Relaxed structures: Na2Bi2S3Te

Superlattices of Na2Bi2S3Te and Na2Sb2S3Te were built with (001) interfaces. Each has n planes of Bi and then n of Sb, and n was varied. Indices refer to the conventional cell of the ordered crystal (Cm). Each stands free: its atoms and lattice relaxed, so the two kinds of layer share one in-plane lattice. The two pure crystals are given unstrained, in the same structure.

Na2BiSbS3Te (Cm), 2 + 2 superlattice, relaxed in PBE (GPAW):
{"group": "Cm", "cell": {"a": 14.255, "b": 4.132, "c": 14.448, "beta": 98.83}, "sites": [["Bi", "2a", 0.4911, 0.5, 0.9912], ["Bi", "2a", 0.4946, 0, 0.259], ["Na", "2a", 0.2497, 0, 0.3891], ["Na", "2a", 0.2537, 0, 0.8846], ["Na", "2a", 0.2726, 0.5, 0.6234], ["Na", "2a", 0.2744, 0.5, 0.127], ["S", "2a", 0.1031, 0.5, 0.4324], ["S", "2a", 0.1032, 0.5, 0.9206], ["S", "2a", 0.3792, 0.5, 0.3213], ["S", "2a", 0.3804, 0.5, 0.8151], ["S", "2a", 0.3812, 0, 0.0584], ["S", "2a", 0.3836, 0, 0.5559], ["Sb", "2a", 0.4894, 0.5, 0.4941], ["Sb", "2a", 0.4949, 0, 0.7558], ["Te", "2a", 0.1216, 0, 0.6861], ["Te", "2a", 0.1272, 0, 0.1861]]}

Na2BiSbS3Te (Cm), 3 + 3 superlattice, relaxed in PBE (GPAW):
{"group": "Cm", "cell": {"a": 14.244, "b": 4.136, "c": 21.646, "beta": 98.98}, "sites": [["Bi", "2a", 0.4921, 0, 0.1722], ["Bi", "2a", 0.495, 0.5, 0.9956], ["Bi", "2a", 0.4982, 0, 0.8351], ["Na", "2a", 0.2475, 0, 0.2608], ["Na", "2a", 0.2526, 0, 0.5911], ["Na", "2a", 0.2552, 0, 0.9225], ["Na", "2a", 0.2674, 0.5, 0.0774], ["Na", "2a", 0.2703, 0.5, 0.4157], ["Na", "2a", 0.2775, 0.5, 0.7503], ["S", "2a", 0.0993, 0.5, 0.6153], ["S", "2a", 0.1004, 0.5, 0.2892], ["S", "2a", 0.11, 0.5, 0.9528], ["S", "2a", 0.3771, 0.5, 0.2153], ["S", "2a", 0.3802, 0.5, 0.548], ["S", "2a", 0.3806, 0, 0.3713], ["S", "2a", 0.3813, 0.5, 0.8772], ["S", "2a", 0.3828, 0, 0.0398], ["S", "2a", 0.3857, 0, 0.7043], ["Sb", "2a", 0.4861, 0.5, 0.3287], ["Sb", "2a", 0.4899, 0.5, 0.6589], ["Sb", "2a", 0.4943, 0, 0.5051], ["Te", "2a", 0.1202, 0, 0.4597], ["Te", "2a", 0.127, 0, 0.1266], ["Te", "2a", 0.1294, 0, 0.7873]]}
